Relaxed structures: InGaSeTe

In InGaSeTe, a fraction x of the Se atoms was replaced by S. Every composition used one cell of 12 atoms with 3 of these sites, and the atoms and the lattice relaxed.

InGaSeTe (P1), relaxed in r2SCAN+D3(BJ) (our DFT code):
12
Lattice="-1.6227 -4.083 5.2137 3.8912 2.0389 5.2295 -5.5157 6.1236 -0.0201" pbc="T T T"
Se -2.422 2.041 1.565
Te 0.619 2.039 3.524
Te -4.896 4.081 3.505
Ga -0.247 -0.002 5.009
Ga -5.762 2.04 4.99
Ga -0.248 4.08 5.007
In -2.82 -0.001 5.538
In -2.821 4.081 5.536
In 2.694 2.039 5.555
Se 1.47 -0.001 6.796
Se -4.045 2.04 6.777
Te -1.004 2.038 8.736

InGaSeTe (P1), relaxed in rVV10 (our DFT code):
12
Lattice="-1.6356 -4.2094 4.9894 4.0413 2.0974 5.038 -5.682 6.3115 -0.0587" pbc="T T T"
Se -2.484 2.104 1.57
Te -5.017 4.204 3.241
Te 0.664 2.098 3.296
Ga -5.902 2.101 4.744
Ga -0.222 -0.004 4.799
Ga -0.224 4.202 4.795
In -2.872 -0.002 5.289
In 2.807 2.099 5.341
In -2.873 4.204 5.286
Se 1.559 -0.004 6.612
Se -4.121 2.101 6.556
Te -0.974 2.095 8.282

InGaSeTe (P1), relaxed in HSE06+D3 (VASP):
12
Lattice="-1.6169 -4.072 5.4977 3.8318 2.0341 5.5007 -5.4546 6.1115 -0.0048" pbc="T T T"
Se -2.398 2.037 1.591
Te 0.609 2.036 3.781
Te -4.844 4.075 3.777
Ga -0.253 -0.001 5.276
Ga -5.705 2.038 5.272
Ga -0.255 4.072 5.275
In -2.817 0.002 5.843
In 2.634 2.036 5.847
In -2.819 4.075 5.842
Se 1.436 -0.001 7.092
Se -4.017 2.038 7.088
Te -1.01 2.036 9.278

InGaSeTe (P1), relaxed in LDA (CP2K) (doubtful: it relaxed to a cell whose proportions differ from the given one's by over 8%):
12
Lattice="-1.5945 -4.0931 4.7076 3.9597 2.0376 4.7593 -5.5608 6.1368 -0.0636" pbc="T T T"
Se -2.42 2.047 1.516
Te -4.905 4.086 3.013
Te 0.654 2.038 3.072
Ga -0.223 -0.006 4.539
Ga -5.782 2.042 4.48
Ga -0.226 4.084 4.535
In -2.803 -0.002 4.979
In 2.754 2.039 5.035
In -2.805 4.087 4.975
Se -4.017 2.043 6.22
Se 1.542 -0.005 6.28
Te -0.943 2.034 7.776

In3Ga3Se2STe3 (P1), relaxed in rVV10 (our DFT code):
12
Lattice="-1.6237 -4.1808 5.0026 4.0063 2.0838 5.0498 -5.635 6.2692 -0.0563" pbc="T T T"
Se -2.465 2.112 1.596
Te 0.702 2.074 3.321
Te -4.964 4.199 3.25
Ga -0.225 0.007 4.822
Ga -5.824 2.102 4.766
Ga -0.227 4.148 4.822
In -2.878 0.037 5.293
In -2.865 4.135 5.328
In 2.809 2.088 5.406
S -4.098 2.082 6.422
Se 1.54 -0.02 6.652
Te -1.02 2.069 8.297

In3Ga3Se2STe3 (P1), relaxed in HSE06+D3 (VASP):
12
Lattice="-1.6086 -4.0532 5.4475 3.8178 2.0224 5.4505 -5.4333 6.0819 -0.0084" pbc="T T T"
Se -2.389 2.052 1.608
Te 0.651 2.018 3.749
Te -4.831 4.068 3.725
Ga -0.255 0.009 5.238
Ga -5.657 2.034 5.24
Ga -0.255 4.032 5.239
In -2.826 0.035 5.778
In 2.647 2.025 5.847
In -2.82 4.018 5.796
S -3.991 2.023 6.887
Se 1.426 -0.024 7.06
Te -1.045 2.014 9.171

In3Ga3Se2STe3 (P1), relaxed in LDA (CP2K) (doubtful: it relaxed to a cell whose proportions differ from the given one's by over 8%):
12
Lattice="-1.5848 -4.0629 4.7347 3.9227 2.0243 4.7837 -5.5127 6.0921 -0.0586" pbc="T T T"
Se -2.402 2.052 1.543
Te -4.849 4.079 3.035
Te 0.686 2.015 3.106
Ga -5.707 2.044 4.516
Ga -0.228 0.004 4.575
Ga -0.23 4.032 4.574
In -2.809 0.037 5.001
In -2.797 4.015 5.038
In 2.751 2.029 5.108
S -3.998 2.023 6.113
Se 1.52 -0.018 6.333
Te -0.987 2.01 7.817

In3Ga3SeS2Te3 (P1), relaxed in HSE06+D3 (VASP):
12
Lattice="-1.5988 -4.032 5.4616 3.7911 2.0102 5.4633 -5.3959 6.0478 -0.0097" pbc="T T T"
S -2.366 2.038 1.466
Te -4.75 4.038 3.749
Te 0.609 1.998 3.752
Ga -0.254 -0.01 5.26
Ga -5.622 2.033 5.261
Ga -0.229 4.015 5.272
In -2.822 -0.002 5.798
In 2.606 2.048 5.851
In -2.781 3.994 5.866
S -3.972 1.989 6.924
Se 1.412 0.001 7.097
Te -1.051 2.013 9.194

InGaSTe (P1), relaxed in r2SCAN+D3(BJ) (our DFT code):
12
Lattice="-1.5866 -4.0199 5.1561 3.8228 2.007 5.1784 -5.4113 6.0286 -0.027" pbc="T T T"
S -2.383 2.01 1.465
Te -4.796 4.017 3.444
Te 0.614 2.007 3.47
Ga -0.217 -0.002 4.991
Ga -5.628 2.008 4.966
Ga -0.217 4.017 4.99
In -2.777 -0.001 5.536
In -2.778 4.018 5.534
In 2.633 2.008 5.559
S 1.441 -0.002 6.645
S -3.97 2.009 6.62
Te -0.973 2.006 8.624

InGaSTe (P1), relaxed in rVV10 (our DFT code):
12
Lattice="-1.596 -4.1279 5.0055 3.9439 2.0598 5.0567 -5.543 6.1906 -0.057" pbc="T T T"
S -2.439 2.064 1.475
Te 0.655 2.061 3.31
Te -4.887 4.125 3.255
Ga -0.191 -0.002 4.849
Ga -5.733 2.062 4.794
Ga -0.192 4.124 4.847
In -2.817 -0.001 5.375
In 2.724 2.061 5.428
In -2.818 4.125 5.373
S 1.506 -0.003 6.534
S -4.036 2.062 6.479
Te -0.942 2.059 8.313

InGaSTe (P1), relaxed in HSE06+D3 (VASP):
12
Lattice="-1.59 -4.0074 5.3848 3.7823 2.0094 5.3999 -5.3722 6.0167 -0.0074" pbc="T T T"
S -2.363 2.005 1.484
Te 0.604 2.01 3.686
Te -4.768 4.016 3.676
Ga -0.226 0.004 5.214
Ga -5.598 2.01 5.204
Ga -0.226 4.015 5.217
In -2.785 0.003 5.78
In 2.587 2.009 5.792
In -2.785 4.014 5.783
S 1.419 0.003 6.882
S -3.953 2.008 6.872
Te -0.986 2.014 9.074

InGaSTe (P1), relaxed in LDA (CP2K):
12
Lattice="-1.5595 -4.009 4.7593 3.8578 1.9997 4.8093 -5.4212 6.0123 -0.0565" pbc="T T T"
S -2.378 2.005 1.433
Te 0.647 2 3.113
Te -4.773 4.006 3.058
Ga -0.199 -0.003 4.618
Ga -5.619 2.002 4.563
Ga -0.201 4.004 4.615
In -2.753 -0.001 5.105
In -2.754 4.006 5.103
In 2.666 2.001 5.157
S 1.481 -0.003 6.245
S -3.939 2.003 6.19
Te -0.914 1.998 7.87
